Relaxed structures: TiSn2S6

In TiSn2S6, one Sn atom in 8 was replaced by Zr or Sb. All runs used one cell of 36 atoms, in which the atoms and the lattice relaxed.

TiSn2S6 (P-3m1), relaxed in r2SCAN+D3(BJ) (VASP):
{"group": "P-3m1", "cell": {"a": 3.584, "c": 17.603}, "sites": [["S", "2d", "1/3", "2/3", 0.2441], ["S", "2d", "1/3", "2/3", 0.5869], ["S", "2d", "1/3", "2/3", 0.9244], ["Sn", "2c", 0, 0, 0.3286], ["Ti", "1a", 0, 0, 0]]}

TiSn2S6 (P-3m1), relaxed in rev-vdW-DF2 (VASP):
{"group": "P-3m1", "cell": {"a": 3.598, "c": 17.473}, "sites": [["S", "2d", "1/3", "2/3", 0.2418], ["S", "2d", "1/3", "2/3", 0.5851], ["S", "2d", "1/3", "2/3", 0.9235], ["Sn", "2c", 0, 0, 0.3284], ["Ti", "1a", 0, 0, 0]]}

Zr substituting for Sn in TiSn2S6 (P-3m1), 1 in 8, relaxed in r2SCAN+D3(BJ) (VASP):
{"group": "P3m1", "cell": {"a": 7.171, "c": 17.597}, "sites": [["S", "1b", "1/3", "2/3", 0.2448], ["S", "1b", "1/3", "2/3", 0.5871], ["S", "1b", "1/3", "2/3", 0.9241], ["S", "1c", "2/3", "1/3", 0.0748], ["S", "1c", "2/3", "1/3", 0.4124], ["S", "1c", "2/3", "1/3", 0.7558], ["S", "3d", 0.1665, 0.3329, 0.0757], ["S", "3d", 0.1665, 0.3329, 0.7559], ["S", "3d", 0.1675, 0.3351, 0.4142], ["S", "3d", 0.3335, 0.1667, 0.5868], ["S", "3d", 0.3336, 0.1668, 0.9244], ["S", "3d", 0.3338, 0.1669, 0.2434], ["Sn", "1a", 0, 0, 0.6712], ["Sn", "3d", 0.0002, 0.5001, 0.6714], ["Sn", "3d", 0.5001, 0.0002, 0.3285], ["Ti", "1a", 0, 0, 0.9953], ["Ti", "3d", 0.0033, 0.5017, 0.0015], ["Zr", "1a", 0, 0, 0.3296]]}

Zr substituting for Sn in TiSn2S6 (P-3m1), 1 in 8, relaxed in rev-vdW-DF2 (VASP):
{"group": "P3m1", "cell": {"a": 7.198, "c": 17.447}, "sites": [["S", "1b", "1/3", "2/3", 0.2419], ["S", "1b", "1/3", "2/3", 0.5851], ["S", "1b", "1/3", "2/3", 0.9228], ["S", "1c", "2/3", "1/3", 0.0751], ["S", "1c", "2/3", "1/3", 0.4139], ["S", "1c", "2/3", "1/3", 0.7582], ["S", "3d", 0.1663, 0.3326, 0.7581], ["S", "3d", 0.1665, 0.3331, 0.0769], ["S", "3d", 0.1679, 0.3359, 0.4162], ["S", "3d", 0.3283, 0.1642, 0.2413], ["S", "3d", 0.3338, 0.1669, 0.9236], ["S", "3d", 0.3339, 0.1669, 0.5846], ["Sn", "1a", 0, 0, 0.6711], ["Sn", "3d", 0.0003, 0.5002, 0.6716], ["Sn", "3d", 0.5007, 0.0014, 0.327], ["Ti", "1a", 0, 0, 0.9912], ["Ti", "3d", 0.007, 0.5035, 0.003], ["Zr", "1a", 0, 0, 0.3334]]}

Sb substituting for Sn in TiSn2S6 (P-3m1), 1 in 8, relaxed in r2SCAN+D3(BJ) (VASP):
{"group": "P3m1", "cell": {"a": 7.171, "c": 17.625}, "sites": [["S", "1b", "1/3", "2/3", 0.2443], ["S", "1b", "1/3", "2/3", 0.5876], ["S", "1b", "1/3", "2/3", 0.9242], ["S", "1c", "2/3", "1/3", 0.0752], ["S", "1c", "2/3", "1/3", 0.4125], ["S", "1c", "2/3", "1/3", 0.7562], ["S", "3d", 0.1666, 0.3332, 0.7562], ["S", "3d", 0.1667, 0.3334, 0.0756], ["S", "3d", 0.1694, 0.3387, 0.414], ["S", "3d", 0.3333, 0.1666, 0.9242], ["S", "3d", 0.3333, 0.1667, 0.5874], ["S", "3d", 0.3392, 0.1696, 0.2427], ["Sb", "1a", 0, 0, 0.328], ["Sn", "1a", 0, 0, 0.6719], ["Sn", "3d", 0, 0.5, 0.3283], ["Sn", "3d", 0.5, 0, 0.672], ["Ti", "1a", 0, 0, 0.9994], ["Ti", "3d", 0.0003, 0.5001, 0.9999]]}

Sb substituting for Sn in TiSn2S6 (P-3m1), 1 in 8, relaxed in rev-vdW-DF2 (VASP):
{"group": "P3m1", "cell": {"a": 7.199, "c": 17.491}, "sites": [["S", "1b", "1/3", "2/3", 0.2416], ["S", "1b", "1/3", "2/3", 0.5861], ["S", "1b", "1/3", "2/3", 0.9233], ["S", "1c", "2/3", "1/3", 0.0759], ["S", "1c", "2/3", "1/3", 0.4141], ["S", "1c", "2/3", "1/3", 0.759], ["S", "3d", 0.1665, 0.333, 0.7589], ["S", "3d", 0.1667, 0.3335, 0.0765], ["S", "3d", 0.1693, 0.3387, 0.4156], ["S", "3d", 0.3332, 0.1666, 0.9233], ["S", "3d", 0.3335, 0.1667, 0.5859], ["S", "3d", 0.3395, 0.1698, 0.2399], ["Sb", "1a", 0, 0, 0.3274], ["Sn", "1a", 0, 0, 0.6724], ["Sn", "3d", 0, 0.5, 0.3278], ["Sn", "3d", 0.5, 0, 0.6727], ["Ti", "1a", 0, 0, 0.9993], ["Ti", "3d", 0.0004, 0.5002, 0.9998]]}
